Relaxed structures: Zr2MoRh

One point defect at a time was put into Zr2MoRh: Mo-on-Zr antisite; Zr-on-Rh antisite; Mo-on-Rh antisite. The perfect cell has 32 atoms. Its lattice was held, and the atoms relaxed.

Zr2MoRh (Fm-3m), relaxed in PBEsol (Quantum ESPRESSO):
{"group": "Fm-3m", "cell": {"a": 6.522}, "sites": [["Mo", "4a", 0, 0, 0], ["Rh", "4b", 0, 0, 0.5], ["Zr", "8c", 0.25, 0.25, 0.25]]}

Zr2MoRh (Fm-3m), relaxed in r2SCAN-L (VASP):
{"group": "Fm-3m", "cell": {"a": 6.612}, "sites": [["Mo", "4a", 0, 0, 0], ["Rh", "4b", 0, 0, 0.5], ["Zr", "8c", 0.25, 0.25, 0.25]]}

A neutral Mo-on-Zr antisite in Zr2MoRh (Fm-3m), 32-atom cell, relaxed in r2SCAN (VASP):
{"group": "F-43m", "cell": {"a": 13.179}, "sites": [["Mo", "4a", 0, 0, 0], ["Mo", "16e", 0.1198, 0.1198, 0.1198], ["Mo", "16e", 0.1248, 0.1248, 0.6248], ["Rh", "16e", 0.1248, 0.1248, 0.8752], ["Rh", "16e", 0.1265, 0.1265, 0.3735], ["Zr", "4b", 0, 0, 0.5], ["Zr", "4c", 0.25, 0.25, 0.25], ["Zr", "4d", 0.25, 0.25, 0.75], ["Zr", "24f", 0, 0, 0.2481], ["Zr", "24g", 0.0013, 0.25, 0.75]]}

A neutral Mo-on-Zr antisite in Zr2MoRh (Fm-3m), 32-atom cell, relaxed in PBEsol (Quantum ESPRESSO):
{"group": "F-43m", "cell": {"a": 13.044}, "sites": [["Mo", "4a", 0, 0, 0], ["Mo", "16e", 0.1203, 0.1203, 0.1203], ["Mo", "16e", 0.1248, 0.1248, 0.6248], ["Rh", "16e", 0.1247, 0.1247, 0.8753], ["Rh", "16e", 0.1263, 0.1263, 0.3737], ["Zr", "4b", 0, 0, 0.5], ["Zr", "4c", 0.25, 0.25, 0.25], ["Zr", "4d", 0.25, 0.25, 0.75], ["Zr", "24f", 0, 0, 0.248], ["Zr", "24g", 0.0012, 0.25, 0.75]]}

A neutral Mo-on-Zr antisite in Zr2MoRh (Fm-3m), 32-atom cell, relaxed in r2SCAN-L (VASP):
{"group": "F-43m", "cell": {"a": 13.224}, "sites": [["Mo", "4a", 0, 0, 0], ["Mo", "16e", 0.12, 0.12, 0.12], ["Mo", "16e", 0.1248, 0.1248, 0.6248], ["Rh", "16e", 0.1248, 0.1248, 0.8752], ["Rh", "16e", 0.1265, 0.3735, 0.1265], ["Zr", "4b", 0, 0, 0.5], ["Zr", "4c", 0.25, 0.25, 0.25], ["Zr", "4d", 0.25, 0.25, 0.75], ["Zr", "24f", 0, 0, 0.2481], ["Zr", "24g", 0.0011, 0.25, 0.75]]}

A neutral Zr-on-Rh antisite in Zr2MoRh (Fm-3m), 32-atom cell, relaxed in r2SCAN (VASP):
{"group": "Fm-3m", "cell": {"a": 13.179}, "sites": [["Mo", "8c", 0.25, 0.25, 0.25], ["Mo", "24e", 0, 0, 0.2537], ["Rh", "4a", 0, 0, 0], ["Rh", "24d", 0, 0.25, 0.25], ["Zr", "4b", 0, 0, 0.5], ["Zr", "32f", 0.1241, 0.1241, 0.1241], ["Zr", "32f", 0.1291, 0.1291, 0.3709]]}

A neutral Zr-on-Rh antisite in Zr2MoRh (Fm-3m), 32-atom cell, relaxed in PBEsol (Quantum ESPRESSO):
{"group": "Fm-3m", "cell": {"a": 13.044}, "sites": [["Mo", "8c", 0.25, 0.25, 0.25], ["Mo", "24e", 0, 0, 0.2532], ["Rh", "4a", 0, 0, 0], ["Rh", "24d", 0, 0.25, 0.25], ["Zr", "4b", 0, 0, 0.5], ["Zr", "32f", 0.124, 0.124, 0.124], ["Zr", "32f", 0.129, 0.129, 0.371]]}

A neutral Zr-on-Rh antisite in Zr2MoRh (Fm-3m), 32-atom cell, relaxed in r2SCAN-L (VASP):
{"group": "Fm-3m", "cell": {"a": 13.224}, "sites": [["Mo", "8c", 0.25, 0.25, 0.25], ["Mo", "24e", 0, 0, 0.2536], ["Rh", "4a", 0, 0, 0], ["Rh", "24d", 0, 0.25, 0.25], ["Zr", "4b", 0, 0, 0.5], ["Zr", "32f", 0.124, 0.124, 0.124], ["Zr", "32f", 0.129, 0.129, 0.371]]}

A neutral Mo-on-Rh antisite in Zr2MoRh (Fm-3m), 32-atom cell, relaxed in r2SCAN (VASP):
{"group": "Fm-3m", "cell": {"a": 13.179}, "sites": [["Mo", "4b", 0, 0, 0.5], ["Mo", "8c", 0.25, 0.25, 0.25], ["Mo", "24e", 0, 0, 0.2518], ["Rh", "4a", 0, 0, 0], ["Rh", "24d", 0, 0.25, 0.25], ["Zr", "32f", 0.1246, 0.1246, 0.1246], ["Zr", "32f", 0.1261, 0.1261, 0.3739]]}

A neutral Mo-on-Rh antisite in Zr2MoRh (Fm-3m), 32-atom cell, relaxed in PBEsol (Quantum ESPRESSO):
{"group": "Fm-3m", "cell": {"a": 13.044}, "sites": [["Mo", "4b", 0, 0, 0.5], ["Mo", "8c", 0.25, 0.25, 0.25], ["Mo", "24e", 0, 0, 0.2515], ["Rh", "4a", 0, 0, 0], ["Rh", "24d", 0, 0.25, 0.25], ["Zr", "32f", 0.1246, 0.1246, 0.1246], ["Zr", "32f", 0.126, 0.126, 0.374]]}

A neutral Mo-on-Rh antisite in Zr2MoRh (Fm-3m), 32-atom cell, relaxed in r2SCAN-L (VASP):
{"group": "Fm-3m", "cell": {"a": 13.224}, "sites": [["Mo", "4b", 0, 0, 0.5], ["Mo", "8c", 0.25, 0.25, 0.25], ["Mo", "24e", 0, 0, 0.2516], ["Rh", "4a", 0, 0, 0], ["Rh", "24d", 0, 0.25, 0.25], ["Zr", "32f", 0.1246, 0.1246, 0.1246], ["Zr", "32f", 0.126, 0.126, 0.374]]}
